Crystal record: BaSr2Zr2PbO9 (P3m1)

BaSr2Zr2PbO9 was built from Ba3Zr2PbO9 (P-3m1) by replacing 66.7% of the Ba by Sr in an ordered pattern.

VASP relaxed the cell in HSE06, with PBE PAW potentials (O, Sr_sv, Zr_sv, Ba_sv_GW, Pb_d), a 520 eV cutoff, Gaussian smearing of 0.02 eV, 25% exact exchange screened at 0.2 1/Å, and energies, forces and stresses corrected to twice the k-points along each axis by r2SCAN's change. A copy was also relaxed with r2SCAN (VASP) and the machine-learned potential MACE-MPA-0.

Computing times, on virtual CPUs of a shared Intel Xeon server
Method | k-points | One run
HSE06 (VASP) | 3×3×2 | 9.3 min on 16 CPUs
r2SCAN (VASP) | 5×5×4 | 4.9 min on 2 CPUs
SCAN (VASP) | 5×5×4 | 4 min on 4 CPUs
mBEEF (VASP) | 5×5×4 | 3.1 min on 4 CPUs
MACE-MPA-0 | n/a | under 1 s on 1 CPU
One run is the wall time to compute the 15-atom cell from scratch, at fixed geometry with those k-points, plus any analysis of its bands, orbitals and charges, which differs between methods. Semilocal runs correct the energies, forces and stresses of HSE06 (VASP) for a coarse k-mesh, and a single run's time leaves them out.

A machine-learned potential finds that this structure, once disturbed, distorts and gains at least 21 meV per atom. Spin-orbit coupling is left out of the properties listed below, though the crystal holds Pb. The HSE06 k-mesh is coarse, which can put its gap about 0.05 eV off.

The crystal is trigonal, P3m1 (No. 156), with a = 5.905 Å, c = 7.257 Å. Its sites are O 3d (0.5023, 0.0045, 0.995), 3d (0.1679, 0.3357, 0.672), 3d (0.3346, 0.1673, 0.325); Zr 1b (1/3, 2/3, 0.836), 1c (2/3, 1/3, 0.166); Sr 1a (0, 0, 0.999), 1c (2/3, 1/3, 0.686); Ba 1b (1/3, 2/3, 0.337); Pb 1a (0, 0, 0.500).

Property | Method and value
Band gap (eV) | HSE06 gives 4.82, r2SCAN gives 3.56
Formation energy (eV/atom) | HSE06 gives −2.861, r2SCAN gives −3.046, MACE-MPA-0 gives −2.838
Volume per atom (Å³) | HSE06 gives 14.61, r2SCAN gives 14.76, MACE-MPA-0 gives 15.34
Harmonic-mean electron mass (m_e) | r2SCAN gives 0.655

In HSE06 the gap is indirect; the valence edge is mainly O p; the conduction edge is mainly Pb s and O p.

At 0 K, PBEsol in the program VASP finds a vibration that is very soft or unstable.